Relaxed structures: MnO2

In MnO2, one Mn atom in 12 was replaced by V or Fe. All runs used one cell of 36 atoms, in which the atoms and the lattice relaxed.

Fe substituting for Mn in MnO2 (P42nm), 1 in 12, spin-polarized, relaxed in PBE (VASP):
36
Lattice="-4.4318 4.4318 0 -4.4341 -4.4341 0 0.0012 4.433 8.6036" pbc="T T T"
Mn -4.433 -0.001 0.014
Fe -4.432 4.432 0.007
O -3.569 -0.865 1.425
O -5.297 0.863 1.425
O -0.853 0.853 1.423
Mn -6.649 2.215 1.446
Mn -2.216 2.216 1.44
O -3.579 3.579 1.423
O -5.787 -1.355 2.858
Mn -4.433 -0.001 2.886
O -7.51 1.354 2.859
O -3.079 1.353 2.858
O -5.788 3.076 2.859
Mn -4.432 4.432 2.873
O -3.57 -0.864 4.297
O -5.296 0.862 4.297
Mn -6.649 2.215 4.316
Mn -2.216 2.216 4.315
O -3.568 3.568 4.294
O -5.296 5.296 4.294
O -3.077 1.355 5.734
O -5.786 3.078 5.731
O -1.355 3.077 5.734
Mn -4.432 4.432 5.745
O -3.078 5.786 5.731
Mn -4.433 -0.001 5.76
O -5.292 0.858 7.169
Mn -6.649 2.215 7.188
Mn -2.216 2.216 7.184
O -8.006 3.572 7.169
O -3.569 3.569 7.164
O -5.295 5.295 7.164
O -3.089 1.343 8.596
O -5.784 3.079 8.597
O -1.343 3.089 8.596
O -3.079 5.784 8.597
